Computed properties of KBiSSe (R3m)

KBiSSe was derived from NaBiSSe (R3m) by replacing Na by K.

The geometry is from r2SCAN (VASP, 520 eV cutoff) under symmetry constraints. Single-point runs followed with G0W0@r2SCAN (VASP).

Computing times, on virtual CPUs of a shared Intel Xeon server
Method | k-points | One run
r2SCAN (VASP) | 7×7×7 | not given
r2SCAN+D3(BJ) (GPAW) | 7×7×7 | 4 min on 6 CPUs
mTASK (VASP) | 7×7×7 | not given
DSH (VASP) | 4×4×4 | not given
HSE06 (VASP) | 4×4×4 | not given
G0W0@r2SCAN (VASP) | 4×4×4 | not given
evGW@r2SCAN (VASP) | 4×4×4 | not given
One run is the wall time to compute the 4-atom cell from scratch, at fixed geometry with those k-points, plus any analysis of its bands, orbitals and charges, which differs between methods. One run of DSH (VASP) leaves out the run for its permittivity.

The G0W0@r2SCAN k-mesh misses a band edge, which was reached by a step of 0.11 eV along the r2SCAN bands. Spin-orbit coupling is left out of the gap, though the crystal holds Bi. The formation energy's elemental references include the S8 molecule. A mobility here is the drift mobility that phonons alone allow, with no impurities, defects or alloy disorder; a Hall mobility can be 0.6 to 2 times that. It is from the Boltzmann equation at the r2SCAN geometry, with bands fitted to a separate HSE06 run and spin–orbit coupling added. The phonons and couplings are PBEsol's, as the program for them takes no meta-GGA. The phonons are adjusted to match the speeds of sound and zone-centre vibrations of r2SCAN (VASP), and PBEsol's permittivity is lowered by a rule tuned to measured ones. In tests with r2SCAN the mobility was 0.7 to 1.2 times the highest measured one for the purest crystals (Si, Ge, GaAs and InP). Across 33 crystals this ratio was typically 1.3, as it was with PBEsol, and between 0.8 and 5 in four cases out of five. A change of under about 10% can be numerical.

{"space_group": "R3m (No. 160, hexagonal axes)", "abc_angstrom": [4.204, 4.204, 22.647], "angles": [90, 90, 120], "sites": [["K", "3a", 0, 0, 0.0002], ["S", "3a", 0, 0, 0.7584], ["Se", "3a", 0, 0, 0.2339], ["Bi", "3a", 0, 0, 0.4932]]}

Method | Band gap (eV) | Formation energy (eV/atom) | Volume per atom (Å³) | Electron mobility at 300 K (mean over directions), in cm²/(V s)
r2SCAN | 1.64 | −0.923 | 28.89 | 78.3
G0W0@r2SCAN | 2.15 | n/a | n/a | n/a

In r2SCAN the gap is indirect; the valence edge is mainly Se p and S p; the conduction edge is mainly Bi p. evGW@r2SCAN tends to overestimate gaps. The self-consistent evGW@r2SCAN in the program VASP gives a band gap of 2.32 eV.

At 0 K, r2SCAN finds no imaginary vibration at the zone centre.